Relaxed structures: KYSn2O6

In KYSn2O6, every Sn atom was replaced by Ti, Zr or Nb. Each began in the structure of KYSn2O6, and the atoms and the lattice relaxed within its symmetry.

KYSn2O6 (P4/mmm), unstable to distortion according to a learned potential, relaxed in PBE (VASP):
{"group": "P4/mmm", "cell": {"a": 4.059, "c": 8.192}, "sites": [["K", "1c", 0.5, 0.5, 0], ["O", "1a", 0, 0, 0], ["O", "1b", 0, 0, 0.5], ["O", "4i", 0, 0.5, 0.293], ["Sn", "2g", 0, 0, 0.2495], ["Y", "1d", 0.5, 0.5, 0.5]]}

KYTi2O6 (P4/mmm), unstable to distortion according to a learned potential, relaxed in PBE (VASP):
{"group": "P4/mmm", "cell": {"a": 3.901, "c": 7.768}, "sites": [["K", "1c", 0.5, 0.5, 0], ["O", "1a", 0, 0, 0], ["O", "1b", 0, 0, 0.5], ["O", "4i", 0, 0.5, 0.2809], ["Ti", "2g", 0, 0, 0.249], ["Y", "1d", 0.5, 0.5, 0.5]]}

KYZr2O6 (P4/mmm), unstable to distortion according to a learned potential, relaxed in PBE (VASP):
{"group": "P4/mmm", "cell": {"a": 4.106, "c": 8.308}, "sites": [["K", "1c", 0.5, 0.5, 0], ["O", "1a", 0, 0, 0], ["O", "1b", 0, 0, 0.5], ["O", "4i", 0, 0.5, 0.2934], ["Y", "1d", 0.5, 0.5, 0.5], ["Zr", "2g", 0, 0, 0.2523]]}

KYNb2O6 (P4/mmm), unstable to distortion according to a learned potential, relaxed in PBE (VASP):
{"group": "P4/mmm", "cell": {"a": 4.045, "c": 7.97}, "sites": [["K", "1c", 0.5, 0.5, 0], ["Nb", "2g", 0, 0, 0.2524], ["O", "1a", 0, 0, 0], ["O", "1b", 0, 0, 0.5], ["O", "4i", 0, 0.5, 0.2779], ["Y", "1d", 0.5, 0.5, 0.5]]}

KYTi2O6 (P4/mmm), held on the lattice of KYSn2O6, relaxed in PBE (VASP):
{"group": "P4/mmm", "cell": {"a": 4.059, "c": 8.191}, "sites": [["K", "1c", 0.5, 0.5, 0], ["O", "1a", 0, 0, 0], ["O", "1b", 0, 0, 0.5], ["O", "4i", 0, 0.5, 0.2856], ["Ti", "2g", 0, 0, 0.2539], ["Y", "1d", 0.5, 0.5, 0.5]]}

KYTi2O6 (P4/mmm), held on the lattice of KYSn2O6, relaxed in r2SCAN (VASP):
{"group": "P4/mmm", "cell": {"a": 4.016, "c": 8.087}, "sites": [["K", "1c", 0.5, 0.5, 0], ["O", "1a", 0, 0, 0], ["O", "1b", 0, 0, 0.5], ["O", "4i", 0, 0.5, 0.284], ["Ti", "2g", 0, 0, 0.252], ["Y", "1d", 0.5, 0.5, 0.5]]}
